Relaxed structures: Na3As

One point defect at a time was put into Na3As: Na-on-As antisite; H interstitial. The perfect cell has 24 atoms. Its lattice was held, and the atoms relaxed.

A neutral Na-on-As antisite in Na3As (P63/mmc), 24-atom cell, spin-polarized, relaxed in PBEsol (GPAW):
{"group": "P-62m", "cell": {"a": 8.735, "c": 8.981}, "sites": [["As", "2c", "1/3", "2/3", 0], ["As", "3g", 0, 0.3337, 0.5], ["Na", "1a", 0, 0, 0], ["Na", "2e", 0, 0, 0.3434], ["Na", "3f", 0, 0.6556, 0], ["Na", "3g", 0, 0.6671, 0.5], ["Na", "4h", "1/3", "2/3", 0.3331], ["Na", "6i", 0, 0.3529, 0.1791]]}

A neutral H interstitial in Na3As (P63/mmc), 24-atom cell, spin-polarized, relaxed in PBEsol (GPAW):
{"group": "P31m", "cell": {"a": 8.735, "c": 8.981}, "sites": [["As", "3c", 0, 0.335, 0.247], ["As", "3c", 0, 0.6654, 0.7619], ["H", "1a", 0, 0, 0.5361], ["Na", "1a", 0, 0, 0.296], ["Na", "1a", 0, 0, 0.7986], ["Na", "2b", "1/3", "2/3", 0.2169], ["Na", "2b", "1/3", "2/3", 0.7207], ["Na", "3c", 0, 0.256, 0.5727], ["Na", "3c", 0, 0.36, 0.916], ["Na", "3c", 0, 0.6241, 0.4306], ["Na", "3c", 0, 0.6961, 0.0878]]}
